Relaxed structures: TiSSe

A second layer was laid on a sheet of TiSSe, in different stackings. The atoms and the in-plane lattice relaxed, and the threefold axis kept the layers from sliding.

A sheet of TiSSe, two layers, parallel, S over Se, relaxed in PBE+D3(BJ) (GPAW):
6
Lattice="3.4233 0 0 -1.7117 2.9647 0 0 0 22.684" pbc="T T F"
S 0 0 6.672
Ti 0 1.976 8.034
Se 1.712 0.988 9.663
S 1.712 0.988 13.019
Ti 0 0 14.371
Se 0 1.976 16.011

A sheet of TiSSe, two layers, parallel, S over Ti, relaxed in PBE+D3(BJ) (GPAW):
6
Lattice="3.4207 0 0 -1.7103 2.9624 0 0 0 21.984" pbc="T T F"
S 0 0 6.491
Ti 0 1.975 7.855
Se 1.71 0.987 9.487
S 0 1.975 12.494
Ti 1.71 0.987 13.852
Se 0 0 15.492

A sheet of TiSSe, two layers, turned 180°, S over Se, relaxed in PBE+D3(BJ) (GPAW):
6
Lattice="3.4226 0 0 -1.7113 2.9641 0 0 0 22.684" pbc="T T F"
S 0 0 6.679
Ti 0 1.976 8.042
Se 1.711 0.988 9.671
S 1.711 0.988 13.011
Ti 0 1.976 14.362
Se 0 0 16.004

A sheet of TiSSe, two layers, turned 180°, S over Ti, relaxed in PBE+D3(BJ) (GPAW):
6
Lattice="3.4211 0 0 -1.7106 2.9628 0 0 0 21.984" pbc="T T F"
S 0 0 6.548
Ti 0 1.975 7.91
Se 1.711 0.988 9.542
S 0 1.975 12.439
Ti 0 0 13.796
Se 1.711 0.988 15.435
